Relaxed structures: Th3N4

In Th3N4, every N atom was replaced by P or As. Each began in the structure of Th3N4, and the atoms and the lattice relaxed within its symmetry.

Th3N4 (R-3m), relaxed in PBEsol (our DFT code):
{"group": "R-3m", "cell": {"a": 3.854, "c": 26.917}, "sites": [["N", "6c", 0, 0, 0.1324], ["N", "6c", 0, 0, 0.377], ["Th", "3a", 0, 0, 0], ["Th", "6c", 0, 0, 0.2223]]}

Th3N4 (R-3m), relaxed in optB86b-vdW (VASP):
{"group": "R-3m", "cell": {"a": 3.874, "c": 27.141}, "sites": [["N", "6c", 0, 0, 0.1322], ["N", "6c", 0, 0, 0.3771], ["Th", "3a", 0, 0, 0], ["Th", "6c", 0, 0, 0.2224]]}

Th3P4 (R-3m), relaxed in optB86b-vdW (VASP) (doubtful: it relaxed to a cell whose proportions differ from the given one's by over 8%):
{"group": "R-3m", "cell": {"a": 4.549, "c": 29.754}, "sites": [["P", "6c", 0, 0, 0.1308], ["P", "6c", 0, 0, 0.379], ["Th", "3a", 0, 0, 0], ["Th", "6c", 0, 0, 0.2273]]}

Th3As4 (R-3m), relaxed in optB86b-vdW (VASP):
{"group": "R-3m", "cell": {"a": 4.848, "c": 27.772}, "sites": [["As", "6c", 0, 0, 0.1242], ["As", "6c", 0, 0, 0.3766], ["Th", "3a", 0, 0, 0], ["Th", "6c", 0, 0, 0.2296]]}
